Relaxed structures: Mg2Cd3SSe4

In Mg2Cd3SSe4, a fraction x of the Cd atoms was replaced by Hg. Every composition used one cell of 20 atoms with 6 of these sites, and the atoms and the lattice relaxed.

Mg2Cd3SSe4 (Cm), relaxed in r2SCAN (VASP):
{"group": "Cm", "cell": {"a": 7.346, "b": 4.246, "c": 17.523, "beta": 98.01}, "sites": [["Cd", "2a", 0.1011, 0.5, 0.8037], ["Cd", "2a", 0.1985, 0, 0.5952], ["Cd", "2a", 0.4024, 0, 0.2073], ["Mg", "2a", 0.0011, 0, 0.0028], ["Mg", "2a", 0.2972, 0.5, 0.3914], ["S", "2a", 0.4514, 0, 0.3543], ["Se", "2a", 0.0502, 0, 0.1509], ["Se", "2a", 0.1524, 0.5, 0.957], ["Se", "2a", 0.2491, 0, 0.748], ["Se", "2a", 0.3465, 0.5, 0.5394]]}

Mg2Cd3SSe4 (Cm), relaxed in PBEsol (VASP):
{"group": "Cm", "cell": {"a": 7.315, "b": 4.231, "c": 17.391, "beta": 98.03}, "sites": [["Cd", "2a", 0.101, 0.5, 0.8029], ["Cd", "2a", 0.198, 0, 0.5952], ["Cd", "2a", 0.403, 0, 0.2076], ["Mg", "2a", 0.0012, 0, 0.0027], ["Mg", "2a", 0.297, 0.5, 0.391], ["S", "2a", 0.4513, 0, 0.3544], ["Se", "2a", 0.0509, 0, 0.1519], ["Se", "2a", 0.1521, 0.5, 0.956], ["Se", "2a", 0.2491, 0, 0.7479], ["Se", "2a", 0.3463, 0.5, 0.5403]]}

Mg2Cd3SSe4 (Cm), relaxed in WC (Quantum ESPRESSO):
{"group": "Cm", "cell": {"a": 7.321, "b": 4.234, "c": 17.401, "beta": 98.03}, "sites": [["Cd", "2a", 0.1007, 0.5, 0.8029], ["Cd", "2a", 0.1986, 0, 0.5952], ["Cd", "2a", 0.4025, 0, 0.2076], ["Mg", "2a", 0.0012, 0, 0.0026], ["Mg", "2a", 0.2971, 0.5, 0.391], ["S", "2a", 0.4514, 0, 0.3545], ["Se", "2a", 0.0505, 0, 0.152], ["Se", "2a", 0.1522, 0.5, 0.956], ["Se", "2a", 0.249, 0, 0.7479], ["Se", "2a", 0.3469, 0.5, 0.5403]]}

Mg2Cd2HgSSe4 (Pm), relaxed in r2SCAN (VASP):
{"group": "Pm", "cell": {"a": 7.357, "b": 4.257, "c": 17.537, "beta": 97.99}, "sites": [["Cd", "1a", 0.398, 0, 0.1962], ["Cd", "1a", 0.8017, 0, 0.4055], ["Cd", "1b", 0.0967, 0.5, 0.7921], ["Cd", "1b", 0.3014, 0.5, 0.4054], ["Hg", "1a", 0.5977, 0, 0.792], ["Hg", "1b", 0.8992, 0.5, 0.1956], ["Mg", "1a", 0.2025, 0, 0.6088], ["Mg", "1a", 0.9996, 0, 0.9973], ["Mg", "1b", 0.4987, 0.5, 0.9979], ["Mg", "1b", 0.7034, 0.5, 0.6089], ["S", "1a", 0.5482, 0, 0.644], ["S", "1b", 0.0487, 0.5, 0.6454], ["Se", "1a", 0.1535, 0, 0.4607], ["Se", "1a", 0.3477, 0, 0.0433], ["Se", "1a", 0.7491, 0, 0.2528], ["Se", "1a", 0.9525, 0, 0.8492], ["Se", "1b", 0.2533, 0.5, 0.2527], ["Se", "1b", 0.4474, 0.5, 0.8498], ["Se", "1b", 0.6535, 0.5, 0.4608], ["Se", "1b", 0.8474, 0.5, 0.0414]]}

Mg2Cd2HgSSe4 (Pm), relaxed in PBEsol (VASP):
{"group": "Pm", "cell": {"a": 7.329, "b": 4.243, "c": 17.398, "beta": 98.01}, "sites": [["Cd", "1a", 0.3981, 0, 0.1971], ["Cd", "1a", 0.8017, 0, 0.4056], ["Cd", "1b", 0.0965, 0.5, 0.7918], ["Cd", "1b", 0.3016, 0.5, 0.4055], ["Hg", "1a", 0.5975, 0, 0.7919], ["Hg", "1b", 0.8994, 0.5, 0.1967], ["Mg", "1a", 0.2027, 0, 0.6091], ["Mg", "1a", 0.9996, 0, 0.9975], ["Mg", "1b", 0.4988, 0.5, 0.9981], ["Mg", "1b", 0.7035, 0.5, 0.6093], ["S", "1a", 0.5482, 0, 0.6439], ["S", "1b", 0.0487, 0.5, 0.6452], ["Se", "1a", 0.1533, 0, 0.4598], ["Se", "1a", 0.3481, 0, 0.0441], ["Se", "1a", 0.749, 0, 0.2528], ["Se", "1a", 0.952, 0, 0.8481], ["Se", "1b", 0.2532, 0.5, 0.2526], ["Se", "1b", 0.4471, 0.5, 0.8486], ["Se", "1b", 0.6533, 0.5, 0.4599], ["Se", "1b", 0.8478, 0.5, 0.0424]]}

Mg4Cd3Hg3S2Se8 (Pm), relaxed in PBEsol (VASP):
{"group": "Pm", "cell": {"a": 7.336, "b": 4.249, "c": 17.403, "beta": 97.98}, "sites": [["Cd", "1a", 0.5967, 0, 0.7922], ["Cd", "1b", 0.3002, 0.5, 0.4042], ["Cd", "1b", 0.8975, 0.5, 0.1968], ["Hg", "1a", 0.4001, 0, 0.1965], ["Hg", "1a", 0.8031, 0, 0.4066], ["Hg", "1b", 0.0976, 0.5, 0.7919], ["Mg", "1a", 0.2038, 0, 0.6097], ["Mg", "1a", 0.9985, 0, 0.998], ["Mg", "1b", 0.4992, 0.5, 0.9974], ["Mg", "1b", 0.7031, 0.5, 0.6099], ["S", "1a", 0.5489, 0, 0.6456], ["S", "1b", 0.0484, 0.5, 0.6438], ["Se", "1a", 0.1571, 0, 0.4602], ["Se", "1a", 0.3474, 0, 0.0421], ["Se", "1a", 0.7531, 0, 0.2524], ["Se", "1a", 0.9473, 0, 0.8485], ["Se", "1b", 0.2485, 0.5, 0.2519], ["Se", "1b", 0.4518, 0.5, 0.848], ["Se", "1b", 0.6501, 0.5, 0.4606], ["Se", "1b", 0.8476, 0.5, 0.0437]]}

Mg4Cd3Hg3S2Se8 (Pm), relaxed in WC (Quantum ESPRESSO):
{"group": "Pm", "cell": {"a": 7.34, "b": 4.252, "c": 17.408, "beta": 97.98}, "sites": [["Cd", "1a", 0.5969, 0, 0.7922], ["Cd", "1b", 0.3002, 0.5, 0.404], ["Cd", "1b", 0.8978, 0.5, 0.197], ["Hg", "1a", 0.4005, 0, 0.1964], ["Hg", "1a", 0.8033, 0, 0.4067], ["Hg", "1b", 0.0975, 0.5, 0.7919], ["Mg", "1a", 0.2037, 0, 0.6097], ["Mg", "1a", 0.9982, 0, 0.9981], ["Mg", "1b", 0.499, 0.5, 0.9974], ["Mg", "1b", 0.7029, 0.5, 0.61], ["S", "1a", 0.5488, 0, 0.6456], ["S", "1b", 0.0482, 0.5, 0.6437], ["Se", "1a", 0.1574, 0, 0.4602], ["Se", "1a", 0.3471, 0, 0.042], ["Se", "1a", 0.7534, 0, 0.2525], ["Se", "1a", 0.9473, 0, 0.8486], ["Se", "1b", 0.2487, 0.5, 0.2518], ["Se", "1b", 0.4518, 0.5, 0.8479], ["Se", "1b", 0.6499, 0.5, 0.4605], ["Se", "1b", 0.8473, 0.5, 0.0439]]}

Mg4CdHg5S2Se8 (Pm), relaxed in PBEsol (VASP):
{"group": "Pm", "cell": {"a": 7.36, "b": 4.26, "c": 17.396, "beta": 98.06}, "sites": [["Cd", "1b", 0.2995, 0.5, 0.4047], ["Hg", "1a", 0.4012, 0, 0.1969], ["Hg", "1a", 0.5981, 0, 0.792], ["Hg", "1a", 0.8025, 0, 0.4077], ["Hg", "1b", 0.0979, 0.5, 0.7915], ["Hg", "1b", 0.8985, 0.5, 0.1963], ["Mg", "1a", 0.2031, 0, 0.6099], ["Mg", "1a", 0.999, 0, 0.9982], ["Mg", "1b", 0.4984, 0.5, 0.9982], ["Mg", "1b", 0.703, 0.5, 0.6104], ["S", "1a", 0.5478, 0, 0.6439], ["S", "1b", 0.0477, 0.5, 0.6434], ["Se", "1a", 0.1563, 0, 0.4601], ["Se", "1a", 0.3472, 0, 0.0423], ["Se", "1a", 0.7525, 0, 0.2532], ["Se", "1a", 0.9505, 0, 0.8483], ["Se", "1b", 0.2511, 0.5, 0.2521], ["Se", "1b", 0.4499, 0.5, 0.8484], ["Se", "1b", 0.6491, 0.5, 0.4607], ["Se", "1b", 0.8468, 0.5, 0.0419]]}

Mg2Hg3SSe4 (Cm), relaxed in r2SCAN (VASP):
{"group": "Cm", "cell": {"a": 7.396, "b": 4.276, "c": 17.554, "beta": 98.04}, "sites": [["Hg", "2a", 0.1008, 0.5, 0.8046], ["Hg", "2a", 0.1985, 0, 0.5944], ["Hg", "2a", 0.4021, 0, 0.2079], ["Mg", "2a", 0.0013, 0, 0.002], ["Mg", "2a", 0.2968, 0.5, 0.3898], ["S", "2a", 0.4521, 0, 0.3559], ["Se", "2a", 0.0497, 0, 0.1504], ["Se", "2a", 0.1536, 0.5, 0.959], ["Se", "2a", 0.2487, 0, 0.7478], ["Se", "2a", 0.3464, 0.5, 0.5382]]}

Mg2Hg3SSe4 (Cm), relaxed in PBEsol (VASP):
{"group": "Cm", "cell": {"a": 7.371, "b": 4.266, "c": 17.409, "beta": 98.06}, "sites": [["Hg", "2a", 0.1007, 0.5, 0.8038], ["Hg", "2a", 0.1985, 0, 0.594], ["Hg", "2a", 0.402, 0, 0.208], ["Mg", "2a", 0.0014, 0, 0.0023], ["Mg", "2a", 0.2967, 0.5, 0.3889], ["S", "2a", 0.4523, 0, 0.3563], ["Se", "2a", 0.0499, 0, 0.1519], ["Se", "2a", 0.1531, 0.5, 0.9581], ["Se", "2a", 0.2485, 0, 0.7476], ["Se", "2a", 0.3468, 0.5, 0.5392]]}

Mg2Hg3SSe4 (Cm), relaxed in WC (Quantum ESPRESSO):
{"group": "Cm", "cell": {"a": 7.376, "b": 4.269, "c": 17.411, "beta": 98.06}, "sites": [["Hg", "2a", 0.1006, 0.5, 0.8039], ["Hg", "2a", 0.1984, 0, 0.594], ["Hg", "2a", 0.4021, 0, 0.2079], ["Mg", "2a", 0.0016, 0, 0.0023], ["Mg", "2a", 0.2966, 0.5, 0.3888], ["S", "2a", 0.4523, 0, 0.3564], ["Se", "2a", 0.0501, 0, 0.1519], ["Se", "2a", 0.1533, 0.5, 0.9582], ["Se", "2a", 0.2484, 0, 0.7475], ["Se", "2a", 0.3467, 0.5, 0.5392]]}
